Tetragonal InAlPBi from first principles

InAlPBi was derived from InAlPSb (P-4m2; itself made from InP by substitution) by replacing Sb by Bi.

How was it computed?
Structure relaxed by r2SCAN in the program VASP. Also run on that structure: the hybrid M06-SX (VASP).

Computing times, on virtual CPUs of a shared Intel Xeon server
Method | k-points | One run
r2SCAN (VASP) | 6×6×2 | 2.7 min on 1 CPU
SCAN (VASP) | 6×6×2 | 15 min on 1 CPU
M06-SX (VASP) | 3×3×1 | 13 min on 1 CPU
One run is the wall time to compute the 8-atom cell from scratch, at fixed geometry with those k-points, plus any analysis of its bands, orbitals and charges, which differs between methods.

Spin-orbit coupling is left out of the properties listed below, though the crystal holds Bi. The formation energy's elemental references include orthorhombic P. The thermal expansion is from quasi-harmonic theory to first order, for the perfect crystal. Against 74 measured crystals, r2SCAN's mean coefficient was typically 10% off, and one time in ten 30% or more. PBEsol's was no worse, at 9% and 21%. The phonons were computed in supercells, with k-meshes of their own. The learned potential's expansion is only a rough guide: typically 10% off PBEsol's, and at times a third or more. M06-SX is a screened hybrid meta-GGA of the Minnesota family, meant for both molecules and solids. A review of the runs doubts the band gap from M06-SX (VASP), as the k-mesh, or the interpolation on it, may be too coarse. A review of the runs doubts the band gap from M06-SX (VASP), as the run may have ended in a false, metastable or unconverged electronic or spin state.

Where are the atoms?
The crystal is tetragonal (P-4m2). Its primitive cell in JSON:
{"lattice_angstrom": [[4.3024, 0.0, 0.0], [0.0, 4.3024, 0.0], [0.0, 0.0, 12.3219]], "species": ["Al", "Al", "P", "P", "In", "In", "Bi", "Bi"], "fractional": [[0.0, 0.5, 0.1004], [0.5, 0.0, 0.8996], [0.5, 0.5, 0.5], [0.5, 0.5, 0.0], [0.5, 0.0, 0.383], [0.0, 0.5, 0.617], [0.0, 0.0, 0.7678], [0.0, 0.0, 0.2322]]}

What is known of its stability?
At 0 K, r2SCAN finds no imaginary vibration at the zone centre.

What does the calculation predict?
Band gap (eV): r2SCAN gives 0.00, M06-SX gives 0.19
Formation energy (eV/atom): r2SCAN gives −0.180
Volume per atom (Å³): r2SCAN gives 28.51
Mean linear thermal expansion coefficient at 300 K (10⁻⁶/K): r2SCAN gives 5.38

It has no band gap in r2SCAN. SG4 in the program VASP disagrees on the formation energy, giving 0.018 eV/atom. PBEsol in the program VASP disagrees on the formation energy, giving −0.047 eV/atom.